Relaxed structures: Y3Ag3Ga8

In Y3Ag3Ga8, one Y atom in 6 (17-fold site) was replaced by Sc, Ti or Zr. All runs used one cell of 28 atoms, in which the atoms and the lattice relaxed.

Y3Ag3Ga8 (C2/m), relaxed in r2SCAN:
{"group": "C2/m", "cell": {"a": 13.612, "b": 9.503, "c": 4.282, "beta": 108.23}, "sites": [["Ag", "2b", 0, 0.5, 0], ["Ag", "4h", 0, 0.3026, 0.5], ["Ga", "8j", 0.1433, 0.2806, 0.1433], ["Ga", "8j", 0.1592, 0.131, 0.6592], ["Y", "2a", 0, 0, 0], ["Y", "4i", 0.199, 0.5, 0.699]]}

Y3Ag3Ga8 (C2/m), relaxed in PBEsol:
{"group": "C2/m", "cell": {"a": 13.442, "b": 9.419, "c": 4.266, "beta": 108.42}, "sites": [["Ag", "2b", 0, 0.5, 0], ["Ag", "4h", 0, 0.3034, 0.5], ["Ga", "8j", 0.1418, 0.2819, 0.1418], ["Ga", "8j", 0.1594, 0.1313, 0.6593], ["Y", "2a", 0, 0, 0], ["Y", "4i", 0.2, 0.5, 0.7]]}

Sc substituting for Y (17-fold site) in Y3Ag3Ga8 (C2/m), 1 in 6, relaxed in r2SCAN:
28
Lattice="-2.1239 4.7431 6.4335 -2.1239 -4.7431 6.4335 8.5183 0 0.0076" pbc="T T T"
Y 4.262 0 0.011
Y 8.516 0 0.013
Ga 2.102 -1.238 2.055
Ga 6.42 -1.234 2.079
Ga 2.102 1.238 2.055
Ga 6.42 1.234 2.079
Sc 0.012 0 3.862
Y 4.256 0 3.876
Ga 2.103 -2.053 4.585
Ga 6.423 -2.056 4.59
Ga 2.103 2.053 4.585
Ga 6.423 2.056 4.59
Ag 4.267 -1.891 6.443
Ag 0.004 -1.848 6.417
Ag 2.143 0 6.434
Ag 6.387 0 6.418
Ag 0.004 1.848 6.417
Ag 4.267 1.891 6.443
Ga -2.121 -2.072 8.285
Ga 2.135 -2.096 8.281
Ga -2.121 2.072 8.285
Ga 2.135 2.096 8.281
Y 0.011 0 9.006
Y 4.264 0 9
Ga 2.139 -1.251 10.821
Ga -2.119 -1.238 10.825
Ga -2.119 1.238 10.825
Ga 2.139 1.251 10.821

Sc substituting for Y (17-fold site) in Y3Ag3Ga8 (C2/m), 1 in 6, relaxed in PBEsol:
28
Lattice="-2.1179 4.7042 6.3497 -2.1179 -4.7042 6.3497 8.4861 0 0.0048" pbc="T T T"
Y -0.003 0 0.006
Y 4.245 0 0.009
Ga 2.093 -1.23 2.027
Ga 6.395 -1.227 2.05
Ga 2.093 1.23 2.027
Ga 6.395 1.227 2.05
Sc 0.008 0 3.802
Y 4.239 0 3.813
Ga 2.097 -2.026 4.542
Ga 6.394 -2.031 4.545
Ga 2.097 2.026 4.542
Ga 6.394 2.031 4.545
Ag 0.002 -1.826 6.334
Ag 6.36 0 6.335
Ag 0.002 1.826 6.334
Ag 4.248 -1.868 6.357
Ag 2.134 0 6.353
Ag 4.248 1.868 6.357
Ga 2.124 -2.068 8.153
Ga -2.115 -2.041 8.158
Ga -2.115 2.041 8.158
Ga 2.124 2.068 8.153
Y 0.008 0 8.898
Y 4.246 0 8.892
Ga -2.114 -1.231 10.683
Ga 2.127 -1.242 10.676
Ga -2.114 1.231 10.683
Ga 2.127 1.242 10.676

Ti substituting for Y (17-fold site) in Y3Ag3Ga8 (C2/m), 1 in 6, spin-polarized, relaxed in r2SCAN:
28
Lattice="-2.1186 4.7577 6.3994 -2.1186 -4.7577 6.3994 8.4826 0 0.0028" pbc="T T T"
Y 4.251 0 0.013
Y 8.475 0 0.011
Ga 2.083 -1.234 2.034
Ga 2.083 1.234 2.034
Ga 6.405 -1.228 2.072
Ga 6.405 1.228 2.072
Ti 0.025 0 3.774
Y 4.233 0 3.848
Ga 2.066 -2.036 4.553
Ga 6.413 -2.042 4.56
Ga 2.066 2.036 4.553
Ga 6.413 2.042 4.56
Ag 4.248 -1.91 6.406
Ag -0.004 -1.829 6.378
Ag 2.142 0 6.4
Ag 6.343 0 6.376
Ag -0.004 1.829 6.378
Ag 4.248 1.91 6.406
Ga 2.119 -2.106 8.234
Ga 2.119 2.106 8.234
Ga -2.113 -2.079 8.254
Ga -2.113 2.079 8.254
Y 0.002 0 8.975
Y 4.242 0 8.956
Ga 2.121 -1.259 10.762
Ga -2.118 -1.235 10.784
Ga -2.118 1.235 10.784
Ga 2.121 1.259 10.762

Ti substituting for Y (17-fold site) in Y3Ag3Ga8 (C2/m), 1 in 6, spin-polarized, relaxed in PBEsol:
28
Lattice="-2.1019 4.7141 6.3344 -2.1019 -4.7141 6.3344 8.4206 0 0.0043" pbc="T T T"
Y 4.22 0 0.008
Y 8.413 0 0.006
Ga 2.056 -1.223 2.012
Ga 6.369 -1.217 2.048
Ga 2.056 1.223 2.012
Ga 6.369 1.217 2.048
Ti 0.018 0 3.746
Y 4.204 0 3.799
Ga 2.044 -1.987 4.518
Ga 6.377 -1.997 4.522
Ga 2.044 1.987 4.518
Ga 6.377 1.997 4.522
Ag 4.22 -1.893 6.34
Ag -0.002 -1.811 6.32
Ag 6.297 0 6.315
Ag -0.002 1.811 6.32
Ag 4.22 1.893 6.34
Ag 2.131 0 6.352
Ga 2.107 -2.087 8.146
Ga 2.107 2.087 8.146
Ga -2.099 -2.036 8.161
Ga -2.099 2.036 8.161
Y 0.009 0 8.888
Y 4.208 0 8.87
Ga 2.107 -1.254 10.65
Ga 2.107 1.254 10.65
Ga -2.099 -1.232 10.671
Ga -2.099 1.232 10.671

Zr substituting for Y (17-fold site) in Y3Ag3Ga8 (C2/m), 1 in 6, relaxed in r2SCAN:
28
Lattice="-2.1117 4.7427 6.4645 -2.1117 -4.7427 6.4645 8.4669 0 0.0068" pbc="T T T"
Y 4.237 0 0.003
Y 8.465 0 0.007
Ga 2.091 -1.233 2.047
Ga 2.091 1.233 2.047
Ga 6.381 -1.23 2.065
Ga 6.381 1.23 2.065
Zr 0.008 0 3.857
Y 4.234 0 3.892
Ga 2.072 -2.025 4.596
Ga 6.4 -2.031 4.597
Ga 2.072 2.025 4.596
Ga 6.4 2.031 4.597
Ag -0.003 -1.857 6.464
Ag 4.247 -1.894 6.471
Ag 2.125 0 6.478
Ag 6.353 0 6.451
Ag -0.003 1.857 6.464
Ag 4.247 1.894 6.471
Ga 2.124 -2.097 8.348
Ga 2.124 2.097 8.348
Ga -2.11 -2.073 8.36
Ga -2.11 2.073 8.36
Y 0.014 0 9.048
Y 4.232 0 9.036
Ga 2.123 -1.266 10.876
Ga -2.108 -1.249 10.877
Ga -2.108 1.249 10.877
Ga 2.123 1.266 10.876

Zr substituting for Y (17-fold site) in Y3Ag3Ga8 (C2/m), 1 in 6, relaxed in PBEsol:
28
Lattice="-2.1044 4.7088 6.368 -2.1044 -4.7088 6.368 8.4374 0 0.0066" pbc="T T T"
Y 4.223 0 0.004
Y 8.435 0 0.007
Ga 2.082 -1.226 2.019
Ga 6.358 -1.223 2.038
Ga 2.082 1.226 2.019
Ga 6.358 1.223 2.038
Zr 0.006 0 3.79
Y 4.219 0 3.822
Ga 2.07 -2.004 4.547
Ga 6.373 -2.009 4.548
Ga 2.07 2.004 4.547
Ga 6.373 2.009 4.548
Ag 4.231 -1.873 6.375
Ag -0.001 -1.835 6.367
Ag 2.119 0 6.382
Ag 6.33 0 6.358
Ag -0.001 1.835 6.367
Ag 4.231 1.873 6.375
Ga 2.116 -2.07 8.2
Ga -2.103 -2.043 8.211
Ga -2.103 2.043 8.211
Ga 2.116 2.07 8.2
Y 0.013 0 8.926
Y 4.219 0 8.915
Ga 2.116 -1.254 10.711
Ga -2.101 -1.24 10.715
Ga -2.101 1.24 10.715
Ga 2.116 1.254 10.711
